Hexagonal Ba3Eu3C2Bi2 from first principles

The starting structure is that of Ba3Sr3N2Bi2 (P63/mmc), with Sr replaced by Eu, and N replaced by C.

VASP relaxed the atoms and the lattice in PBE+U, with PBE PAW potentials (C, Ba_sv_GW, Eu, Bi), a 520 eV cutoff, Gaussian smearing of 0.1 eV, U = 6 eV on Eu f and 4×4×2 k-points along the computed cell's own vectors. The spins are collinear and spin–orbit coupling is left out, so no moment has an orbital part. An atom's moment is the part within a sphere round it, so the atoms' moments needn't add up to the cell's. In a test, a search of spin orders like the one below ended with antiparallel spins for three in four known antiferromagnets, and with parallel ones for seven in eight ferromagnets.

Computing times, on virtual CPUs of a shared server
Method | k-points | Work | Runs | Total CPU time
PBE+U (VASP) | 4×4×2 | 1 cell of 20 atoms, relaxed | 5 | 29 h
A total includes any relaxation, mostly from another method's geometry, and further runs for band edges, spin states, other properties or references, whose cells and meshes can differ.

The PBE+U formation energy is against the pure elements, each relaxed by the same method, and has no fitted corrections. In a test on known compounds, such values lay typically 0.05 eV per atom from measured enthalpies, and over 0.18 in one case of ten. It doesn't show whether the crystal is stable against other compounds.

The crystal is hexagonal, P63/mmc (No. 194), with a = 7.640 Å, c = 12.846 Å. These and the sites are of the conventional cell, and the computed one has 20 atoms.

Element | Site | Position | Spin moment in PBE+U (μB)
C | 4f | 1/3, 2/3, 0.1098 | −0.32
Ba | 6h | 0.1690, 0.3380, 1/4 | −0.02
Eu | 6g | 0, 1/2, 0 | 6.66
Bi | 2a | 0, 0, 0 | −0.09
Bi | 2d | 2/3, 1/3, 1/4 | −0.05

Net spin moment of the 20-atom cell: PBE+U gives 38.41 μB
Formation energy: PBE+U gives −0.189 eV/atom
Volume: PBE+U gives 32.47 Å³ per atom

In PBE+U the state given has parallel spins, and no gap or one of under 0.1 eV. Its spins started with sizes of 7 μB on Eu. The crystal was first relaxed from a start with parallel spins, and two other patterns of signs were then tried at that geometry. The first state is the one given. The nearest other had antiparallel spins that cancel, and lay within 1 meV per atom of Eu of it, above or below. So small a difference leaves the true order open. The relaxation kept the symmetry of the atoms and their starting spins. Any distortions of under 0.02 Å were then averaged out.